Computed properties of HfTa2Si2 (P4/mbm)

The starting structure is a calculated one from the Open Quantum Materials Database.

How was it computed?
Structure relaxed by r2SCAN in our DFT code. Relaxed separately: the hybrid HSE06 (our DFT code), the machine-learned potential PET-MAD-S 1.6 and SCAN+rVV10 (VASP).

Computing times, on virtual CPUs of a shared AMD EPYC server
Method | k-points | One run
r2SCAN (our DFT code) | 5×5×9 | 59 s on 1 CPU
r2SCAN (GPAW) | 5×5×9 | not given
SCAN+rVV10 (VASP) | 5×5×9 | not given
MS2 (GPAW) | 5×5×9 | not given
HSE06 (our DFT code) | 5×5×9 | 1.9 min on 6 CPUs
PET-MAD-S 1.6 | n/a | under 1 s on 1 CPU
One run is the wall time to compute the 10-atom cell from scratch, at fixed geometry with those k-points, plus any analysis of its bands, orbitals and charges, which differs between methods.

HSE06 tends to make a metal's bands too wide and its moments too large, so a GGA is often nearer to measurement. SCAN+rVV10 is the meta-GGA SCAN with nonlocal correlation for dispersion forces. The density of states is a broadened average over interpolated bands, and can be 20% or more from the value at the Fermi level itself.

Where are the atoms?
{"space_group": "P4/mbm (No. 127)", "abc_angstrom": [6.823, 6.823, 3.483], "angles": [90, 90, 90], "sites": [["Si", "4g", 0.1252, 0.3748, 0], ["Hf", "2a", 0, 0, 0], ["Ta", "4h", 0.3296, 0.1704, 0.5]]}

What does the calculation predict?
Property | Method and value
Formation energy (eV/atom) | r2SCAN gives −0.697, HSE06 gives −0.751, PET-MAD-S 1.6 gives −0.696, SCAN+rVV10 gives −0.636
Volume per atom (Å³) | r2SCAN gives 16.22, HSE06 gives 16.21, PET-MAD-S 1.6 gives 16.24, SCAN+rVV10 gives 15.93
Bulk modulus (GPa) | r2SCAN gives 200, PET-MAD-S 1.6 gives 165
Density of states within 0.4 eV of E_F (states/eV per atom) | r2SCAN gives 0.26, HSE06 gives 0.21, SCAN+rVV10 gives 0.26
Shear modulus (GPa) | r2SCAN gives 134, PET-MAD-S 1.6 gives 114
Debye temperature from elasticity (K) | r2SCAN gives 431, PET-MAD-S 1.6 gives 397

It has no band gap in r2SCAN, and the states at the Fermi level are mainly Ta d and Hf d. It has none in HSE06 either.

What is known of its stability?
At 0 K, PBEsol in our DFT code finds no imaginary vibration at the zone centre.